Trigonal YLiH2F2 from first principles

YLiH2F2 was built from YAgH2F2 (R3m; itself made from CaHF by substitution) by replacing Ag by Li.

Method
VASP relaxed the cell in PBE+D3(BJ), with PBE PAW potentials (H, Li_sv, F, Y_sv), a 520 eV cutoff, Gaussian smearing of 0.02 eV. That geometry also served for the hybrid PBE0@PBE (GPAW). A copy was also relaxed with the machine-learned potential PET-MAD-S 1.6+D3(BJ).

Computing times, on virtual CPUs of a shared server
Method | k-points | One run
PBE+D3(BJ) (VASP) | 9×9×9 | not given
PBE0@PBE (GPAW) | 5×5×5 | 2.8 min on 2 CPUs
PET-MAD-S 1.6+D3(BJ) | n/a | under 1 s on 1 CPU
One run is the wall time to compute the 6-atom cell from scratch, at fixed geometry with those k-points, plus any analysis of its bands, orbitals and charges, which differs between methods.

The cell's proportions changed by 33% as it relaxed. A machine-learned potential finds that this structure, once disturbed, distorts and gains at least 134 meV per atom.

Structure
The crystal is trigonal (R3m). Its primitive cell in extended XYZ format, in Å:
6
Lattice="-3.7912 0 0 1.8956 -3.2833 0 1.8956 1.0944 5.8982" pbc="T T T"
H 0 0 0.075
H -1.896 -1.094 2.737
F 0 0 4.352
F 0 -2.189 1.617
Y 0 0 2.22
Li 1.896 -1.094 5.22

Li has 4 F at 2.29 to 2.35 and 4 H at 2.31 to 2.48 Å; Y has 4 F at 2.13 to 2.27 and 4 H at 2.15 to 2.25 Å.

Properties
Property | Method and value
Band gap (eV) | PBE+D3(BJ) gives 3.48, PBE0@PBE gives 5.74
Formation energy (eV/atom) | PBE+D3(BJ) gives −1.977, PET-MAD-S 1.6+D3(BJ) gives −2.125
Volume per atom (Å³) | PBE+D3(BJ) gives 12.24, PET-MAD-S 1.6+D3(BJ) gives 12.14

In PBE+D3(BJ) the gap is nearly direct; the valence edge is mainly H s and F p; the conduction edge is mainly Y d.

Stability
At 0 K, PET-MAD-S 1.6+D3(BJ) finds it unstable, with imaginary vibration at the zone centre (down to 182i cm⁻¹).